Relaxed structures: Li2BaMnV2O8

One point defect at a time was put into Li2BaMnV2O8: V-on-Li antisite; Li interstitial. The perfect cell has 42 atoms. Its lattice was held, and the atoms relaxed.

Li2BaMnV2O8 (P-3), spin-polarized, relaxed in HSE06:
{"group": "P-3", "cell": {"a": 5.265, "c": 7.297}, "sites": [["Ba", "1a", 0, 0, 0], ["Li", "2d", "1/3", "2/3", 0.2599], ["Mn", "1b", 0, 0, 0.5], ["O", "2d", "1/3", "2/3", 0.9836], ["O", "6g", 0.0383, 0.3418, 0.6863], ["V", "2d", "1/3", "2/3", 0.7538]]}

A neutral V-on-Li antisite in Li2BaMnV2O8 (P-3), 42-atom cell, spin-polarized, relaxed in HSE06:
{"group": "R3", "cell": {"a": 9.119, "c": 21.891}, "sites": [["Ba", "9b", 0.0117, 0.6773, 0.6667], ["Li", "3a", 0, 0, 0.5792], ["Li", "3a", 0, 0, 0.9107], ["Li", "9b", 0.0004, 0.3325, 0.0867], ["Mn", "9b", 0.0027, 0.6618, 0.1672], ["O", "3a", 0, 0, 0.0062], ["O", "3a", 0, 0, 0.3343], ["O", "3a", 0, 0, 0.6732], ["O", "9b", 0.0003, 0.3358, 0.6628], ["O", "9b", 0.0877, 0.8808, 0.7718], ["O", "9b", 0.0879, 0.8837, 0.4359], ["O", "9b", 0.088, 0.8824, 0.1063], ["O", "9b", 0.2095, 0.4235, 0.5613], ["O", "9b", 0.2112, 0.4245, 0.2285], ["O", "9b", 0.2134, 0.7834, 0.8955], ["V", "3a", 0, 0, 0.0828], ["V", "3a", 0, 0, 0.2453], ["V", "3a", 0, 0, 0.4129], ["V", "3a", 0, 0, 0.7497], ["V", "9b", 0.0001, 0.3307, 0.5858]]}

A neutral V-on-Li antisite in Li2BaMnV2O8 (P-3), 42-atom cell, spin-polarized, relaxed in PBEsol:
{"group": "R3", "cell": {"a": 9.053, "c": 21.444}, "sites": [["Ba", "9b", 0.0093, 0.6758, 0.6672], ["Li", "3a", 0, 0, 0.578], ["Li", "3a", 0, 0, 0.9102], ["Li", "9b", 0.0009, 0.3342, 0.089], ["Mn", "9b", 0.0031, 0.6615, 0.1661], ["O", "3a", 0, 0, 0.0043], ["O", "3a", 0, 0, 0.3328], ["O", "3a", 0, 0, 0.6719], ["O", "9b", 0.0017, 0.3337, 0.6633], ["O", "9b", 0.0869, 0.8778, 0.108], ["O", "9b", 0.0877, 0.8774, 0.7743], ["O", "9b", 0.088, 0.8757, 0.4375], ["O", "9b", 0.2082, 0.7829, 0.8936], ["O", "9b", 0.2093, 0.7859, 0.2265], ["O", "9b", 0.21, 0.4216, 0.5595], ["V", "3a", 0, 0, 0.0834], ["V", "3a", 0, 0, 0.2465], ["V", "3a", 0, 0, 0.4146], ["V", "3a", 0, 0, 0.751], ["V", "9b", 0.003, 0.3347, 0.2508]]}

A neutral V-on-Li antisite in Li2BaMnV2O8 (P-3), 42-atom cell, spin-polarized, relaxed in r2SCAN:
{"group": "R3", "cell": {"a": 9.101, "c": 21.705}, "sites": [["Ba", "9b", 0.0092, 0.6751, 0.0004], ["Li", "3a", 0, 0, 0.2442], ["Li", "3a", 0, 0, 0.9121], ["Li", "9b", 0.0006, 0.3336, 0.4212], ["Mn", "9b", 0.0028, 0.6614, 0.4997], ["O", "3a", 0, 0, 0.0058], ["O", "3a", 0, 0, 0.3387], ["O", "3a", 0, 0, 0.6669], ["O", "9b", 0.0002, 0.3318, 0.3295], ["O", "9b", 0.0886, 0.881, 0.441], ["O", "9b", 0.089, 0.88, 0.1066], ["O", "9b", 0.0891, 0.8798, 0.7703], ["O", "9b", 0.2097, 0.7848, 0.2275], ["O", "9b", 0.2102, 0.4235, 0.8936], ["O", "9b", 0.2122, 0.7877, 0.5606], ["V", "3a", 0, 0, 0.0838], ["V", "3a", 0, 0, 0.4167], ["V", "3a", 0, 0, 0.5787], ["V", "3a", 0, 0, 0.7474], ["V", "9b", 0.0024, 0.3355, 0.5846]]}

A neutral Li interstitial in Li2BaMnV2O8 (P-3), 42-atom cell, spin-polarized, relaxed in HSE06:
43
Lattice="2.6323 -4.5593 -7.2969 -5.2646 0 -7.2969 2.6323 4.5593 -7.2969" pbc="T T T"
Mn -0.014 0.032 -18.303
O -1.025 -1.386 -16.981
O 1.675 -0.155 -16.894
O -0.742 1.561 -16.867
O -0.015 -2.976 -14.617
Ba -0.055 -0.098 -14.596
Ba 5.235 0.013 -14.592
O -2.659 1.455 -14.45
Li -2.782 -1.567 -12.958
V 0.022 -3.135 -12.922
V 2.616 1.531 -12.859
V -2.672 1.476 -12.773
Li 2.499 -1.522 -12.657
Li -0.035 3.055 -12.718
O 0.963 1.445 -12.409
O -1.743 -3.128 -12.34
O 3.489 0.169 -12.329
O -1.96 2.955 -12.299
O 0.541 -1.509 -12.237
O -1.792 0.084 -12.244
Li -1.223 -1.65 -11.415
Mn 0.18 0.216 -10.974
O 1.897 -2.979 -9.653
O -1.066 -1.388 -9.595
O -3.631 -0.192 -9.594
O 1.713 -0.122 -9.619
O -0.701 1.579 -9.623
O 1.611 3.178 -9.568
Li -0.014 -3.036 -9.196
V 2.621 -1.513 -9.181
Li -2.654 1.516 -9.248
V -2.705 -1.518 -9.061
Li 2.621 1.534 -9.147
V -0.027 3.063 -9.096
O 2.63 -1.514 -7.507
O -2.706 -1.491 -7.397
O -0.044 3.043 -7.42
Ba -0.019 0.021 -7.341
O 0.037 -3.024 -7.234
O 0.692 -1.567 -5.054
O -1.664 0.091 -5.031
O 0.957 1.393 -5.018
Mn -0.054 -0.018 -3.683

A neutral Li interstitial in Li2BaMnV2O8 (P-3), 42-atom cell, spin-polarized, relaxed in PBEsol:
43
Lattice="2.6133 -4.5263 -7.1479 -5.2266 0 -7.1479 2.6133 4.5263 -7.1479" pbc="T T T"
Mn -0.028 -0.004 -17.912
O -0.973 -1.356 -16.659
O 1.618 -0.123 -16.611
O -0.703 1.53 -16.591
O 2.571 -1.476 -14.384
Ba -0.056 -0.043 -14.33
Ba 5.156 -0.017 -14.313
O -0.102 3.015 -14.332
O -2.643 1.443 -14.197
Li -2.801 -1.518 -12.678
V 0.008 -3.088 -12.62
V 2.596 1.519 -12.561
V -2.642 1.464 -12.499
Li 2.545 -1.506 -12.384
Li -0.045 3.023 -12.395
O -1.697 -3.158 -12.083
O 0.92 1.379 -12.114
O 0.546 -1.542 -11.958
O -1.724 0.057 -11.969
O 3.538 0.166 -12.027
O -1.964 2.979 -12.013
Li -1.267 -1.633 -11.145
Mn 0.134 0.212 -10.724
O 1.887 -3.014 -9.512
O 1.665 -0.119 -9.479
O -0.705 1.551 -9.46
O -1.019 -1.321 -9.379
O -3.645 -0.171 -9.418
O 1.622 3.186 -9.435
Li -2.636 1.501 -9.117
Li -0.01 -3.004 -9.035
V 2.602 -1.517 -9.026
Li 2.605 1.526 -9.042
V -2.687 -1.495 -8.866
V -0.033 3.061 -8.937
O 2.617 -1.524 -7.332
Ba 0.003 0.03 -7.193
O -2.586 1.521 -7.162
O 0.034 -3 -7.105
O 0.659 -1.5 -4.893
O -1.637 0.118 -4.911
O 0.932 1.349 -4.871
Mn -0.042 -0.011 -3.604

A neutral Li interstitial in Li2BaMnV2O8 (P-3), 42-atom cell, spin-polarized, relaxed in r2SCAN:
43
Lattice="2.6273 -4.5506 -7.2351 -5.2545 0 -7.2351 2.6273 4.5506 -7.2351" pbc="T T T"
Mn -0.017 0.031 -18.144
O -0.999 -1.375 -16.86
O 1.66 -0.136 -16.785
O -0.735 1.545 -16.756
O -0.001 -2.987 -14.512
Ba -0.05 -0.081 -14.477
Ba 5.216 0.009 -14.469
O -2.658 1.459 -14.345
V 0.025 -3.14 -12.809
Li -2.783 -1.557 -12.831
V -2.668 1.477 -12.652
V 2.609 1.528 -12.725
Li -0.042 3.045 -12.577
Li 2.495 -1.521 -12.536
O 0.943 1.433 -12.269
O -1.75 -3.131 -12.226
O 3.498 0.156 -12.191
O -1.959 2.971 -12.167
O 0.54 -1.504 -12.116
O -1.775 0.074 -12.119
Li -1.222 -1.658 -11.314
Mn 0.153 0.201 -10.874
O 1.893 -2.995 -9.6
O 1.698 -0.113 -9.567
O -0.705 1.566 -9.57
O -1.041 -1.367 -9.513
O -3.635 -0.178 -9.535
O 1.625 3.179 -9.52
Li -2.647 1.514 -9.206
Li -0.01 -3.026 -9.136
V 2.62 -1.512 -9.123
Li 2.618 1.534 -9.103
V -2.699 -1.511 -8.989
V -0.026 3.064 -9.038
O 2.624 -1.511 -7.434
O -2.713 -1.498 -7.309
Ba -0.008 0.019 -7.28
O -0.042 3.046 -7.345
O 0.031 -3.018 -7.178
O 0.691 -1.544 -4.973
O -1.648 0.079 -4.964
O 0.937 1.382 -4.947
Mn -0.044 -0.018 -3.648
